Relaxed structures: Hf2Te3

Films of Hf2Te3 were cut with (010) or (100) faces. Each has the bulk's composition, and bare surfaces. The in-plane lattice was held at the bulk's, and all atoms relaxed.

Hf2Te3 (P21/m), relaxed in r2SCAN:
{"group": "P2_1/m", "cell": {"a": 7.306, "b": 4.021, "c": 10.019, "beta": 104.69}, "sites": [["Hf", "2e", 0.1361, 0.75, 0.16], ["Hf", "2e", 0.2886, 0.75, 0.4937], ["Te", "2e", 0.0216, 0.25, 0.3421], ["Te", "2e", 0.2522, 0.25, 0.9953], ["Te", "2e", 0.4702, 0.25, 0.688]]}

Hf2Te3 (P21/m), relaxed in PBEsol:
{"group": "P2_1/m", "cell": {"a": 7.152, "b": 3.883, "c": 9.908, "beta": 104.27}, "sites": [["Hf", "2e", 0.1267, 0.75, 0.1521], ["Hf", "2e", 0.2947, 0.75, 0.4963], ["Te", "2e", 0.0173, 0.25, 0.3414], ["Te", "2e", 0.2656, 0.25, 0.9914], ["Te", "2e", 0.4744, 0.25, 0.6966]]}

The (010) surface of Hf2Te3 (P21/m), 9.7 Å film, relaxed in r2SCAN:
25
Lattice="10.0195 -0.0618 0 -1.8092 7.0785 0 0 0 20.7464" pbc="T T F"
Te -0.297 1.194 5.939
Te 5.517 3.734 6.049
Te 3.511 0.189 6.211
Hf 3.555 5.41 7.146
Hf 6.924 5.974 7.088
Hf 1.359 0.747 8.202
Hf 4.431 1.956 8.323
Te 2.092 3.556 8.458
Te -1.048 5.033 8.529
Te 6.79 0.219 8.578
Te 3.341 0.134 10.373
Te -0.287 1.716 10.373
Te 5.928 3.377 10.373
Hf 3.698 5.167 10.373
Hf 6.962 6.107 10.373
Te 6.79 0.219 12.168
Te -1.048 5.033 12.218
Te 2.092 3.556 12.288
Hf 4.431 1.956 12.423
Hf 1.359 0.747 12.544
Hf 3.555 5.41 13.6
Hf 6.924 5.974 13.658
Te 3.511 0.189 14.535
Te 5.517 3.734 14.697
Te -0.297 1.194 14.807

The (010) surface of Hf2Te3 (P21/m), 9.7 Å film, relaxed in PBEsol:
25
Lattice="9.908 -0.0118 0 -1.7547 6.9329 0 0 0 20.7464" pbc="T T F"
Te 9.58 1.18 6.014
Te 5.486 3.609 6.121
Te 3.433 0.224 6.317
Hf 6.884 5.85 7.131
Hf 3.563 5.324 7.194
Hf 1.284 0.73 8.276
Hf 4.41 1.959 8.422
Te 2.063 3.513 8.509
Te 6.745 0.274 8.615
Te -0.971 4.885 8.57
Te 3.267 0.115 10.373
Te -0.34 1.793 10.373
Te 5.969 3.36 10.373
Hf 3.713 5.088 10.373
Hf 6.972 6.063 10.373
Te 6.745 0.274 12.132
Te 2.063 3.513 12.237
Te -0.971 4.885 12.176
Hf 4.41 1.959 12.324
Hf 1.284 0.73 12.47
Hf 3.563 5.324 13.553
Hf 6.884 5.85 13.615
Te 3.433 0.224 14.43
Te 5.486 3.609 14.625
Te 9.58 1.18 14.733

The (100) surface of Hf2Te3 (P21/m), 13.9 Å film, relaxed in r2SCAN:
20
Lattice="4.0205 0 0 0 10.0195 0 0 0 26.6343" pbc="T T F"
Te 1.005 3.621 6.5
Te 1.005 9.649 7.124
Hf 3.015 1.523 7.319
Hf 3.015 4.418 8.501
Te 1.005 6.172 9.552
Te 3.015 2.051 10.051
Hf 1.005 3.801 11.198
Te 3.015 8.773 11.561
Hf 1.005 6.892 12.328
Te 3.015 4.828 13.105
Te 1.005 1.659 13.529
Hf 3.015 9.615 14.306
Te 1.005 7.734 15.073
Hf 3.015 2.686 15.436
Te 1.005 4.436 16.584
Te 3.015 0.315 17.083
Hf 1.005 2.07 18.134
Hf 1.005 4.965 19.315
Te 3.015 6.858 19.51
Te 3.015 2.866 20.135

The (100) surface of Hf2Te3 (P21/m), 13.9 Å film, relaxed in PBEsol:
20
Lattice="3.8835 0 0 0 9.908 0 0 0 26.6343" pbc="T T F"
Te 0.971 3.539 6.578
Te 0.971 9.416 7.294
Hf 2.913 1.445 7.387
Hf 2.913 4.343 8.608
Te 0.971 6.132 9.642
Te 2.913 1.946 10.101
Hf 0.971 3.732 11.211
Te 2.913 8.717 11.503
Hf 0.971 6.864 12.411
Te 2.913 4.773 13.153
Te 0.971 1.642 13.481
Hf 2.913 9.459 14.223
Te 0.971 7.606 15.131
Hf 2.913 2.683 15.423
Te 0.971 4.469 16.534
Te 2.913 0.283 16.992
Hf 0.971 2.072 18.026
Hf 0.971 4.97 19.248
Te 2.913 6.907 19.34
Te 2.913 2.876 20.056
